Relaxed structures: CaBiO2I

In CaBiO2I, a fraction x of the I atoms was replaced by Br. Every composition used one cell of 20 atoms with 4 of these sites, and the atoms and the lattice relaxed.

CaBiO2I (Cmcm), relaxed in PBEsol (VASP):
{"group": "Cmcm", "cell": {"a": 5.707, "b": 13.059, "c": 5.644}, "sites": [["Bi", "4c", 0, 0.4195, 0.25], ["Ca", "4c", 0, 0.0821, 0.25], ["I", "4c", 0, 0.2443, 0.75], ["O", "8e", 0.24, 0.5, 0]]}

Ca2Bi2O4IBr (Pm), relaxed in PBEsol (VASP):
{"group": "Pm", "cell": {"a": 5.664, "b": 5.604, "c": 6.988, "beta": 113.91}, "sites": [["Bi", "1a", 0.5825, 0, 0.165], ["Bi", "1b", 0.4168, 0.5, 0.8337], ["Br", "1b", 0.7575, 0.5, 0.5149], ["Ca", "1a", 0.9138, 0, 0.8276], ["Ca", "1b", 0.0849, 0.5, 0.1698], ["I", "1a", 0.2453, 0, 0.4906], ["O", "2c", 0.2592, 0.2502, 0.9996], ["O", "2c", 0.7403, 0.2502, 0.9996]]}

CaBiO2Br (P21/m), relaxed in PBEsol (VASP):
{"group": "P2_1/m", "cell": {"a": 5.618, "b": 5.562, "c": 6.769, "beta": 113.94}, "sites": [["Bi", "2e", 0.4154, 0.75, 0.8281], ["Br", "2e", 0.2416, 0.25, 0.4892], ["Ca", "2e", 0.0872, 0.75, 0.1806], ["O", "4f", 0.2594, 0.5001, 0.0009]]}
